Computed properties of ZrTiMo2N2 (Pm)

The starting structure is that of Ti2N (P4_2/mnm), with 1/2 of the Ti replaced by Mo and 1/4 of the Ti replaced by Zr in one ordered arrangement.

Our DFT code relaxed the cell in r2SCAN, with our DFT code's soft PAW datasets, plane waves to 500 eV, Gaussian smearing of 0.1 eV. A copy was also relaxed with PBEsol (our DFT code).

Computing times, on virtual CPUs of a shared AMD EPYC server
Method | k-points | One run
r2SCAN (our DFT code) | 7×13×8 | 85 s on 1 CPU
PBEsol (our DFT code) | 7×13×8 | 59 s on 1 CPU
rSCAN (Quantum ESPRESSO) | 7×13×8 | not given
r2SCAN-L (VASP) | 7×13×8 | not given
HSE06 (our DFT code) | 6×11×7 | 80 s on 4 CPUs
HISS (our DFT code) | 6×11×7 | 81 s on 4 CPUs
One run is the wall time to compute the 6-atom cell from scratch, at fixed geometry with those k-points, plus any analysis of its bands, orbitals and charges, which differs between methods.

The plasma energy is the unscreened one, from the bands' slopes on the Fermi surface, which was sampled on a fine grid of its own, and not on the k-mesh. It is not the plasmon's energy, which is shifted by transitions between bands. Among metals that have been measured, Drude fits to optical data mostly come within 10% of such values for simple and noble metals. They are up to about 40% lower for transition metals and their compounds, and lower still for strongly correlated ones. The mean over directions is a root mean square. The resistivity is only the part that phonons cause in a perfect, ordered crystal, by the Boltzmann equation with harmonic phonons and no thermal expansion. In tests, half of 74 compounds measured 1.1 to 2 times r2SCAN's value, or 1.2 to 2.1 times PBEsol's, in part from their defects. A quarter measured more, carbides often several times as much, and a few about a third less than was computed. The mean over directions is the inverse of the mean conductivity, and is near a polycrystal's value.

The crystal is monoclinic (Pm). Its primitive cell in POSCAR format:
ZrTiMo2N2
1.0
5.2935 0 -0.0701
0 3.0259 0
-0.0935 0 4.8308
N Ti Zr Mo
2 1 1 2
Direct
0.5035 0.5 0.4833
0.9965 0 0.0158
0.345 0 0.2473
0.1614 0.5 0.7449
0.8303 0.5 0.2544
0.6633 0 0.7544

Method | Formation energy (eV/atom) | Volume per atom (Å³) | Resistivity from phonons at 300 K (mean over directions), in μΩ cm | Drude plasma energy (mean over directions), in eV
r2SCAN | −0.914 | 12.89 | 36.0 | 4.16
PBEsol | −0.966 | 12.63 | 31.6 | 4.12

It has no band gap in r2SCAN, and the states at the Fermi level are mainly Mo d and Ti d. It has none in HSE06 or HISS either.

At 0 K, r2SCAN finds no imaginary vibration in a supercell of 144 atoms.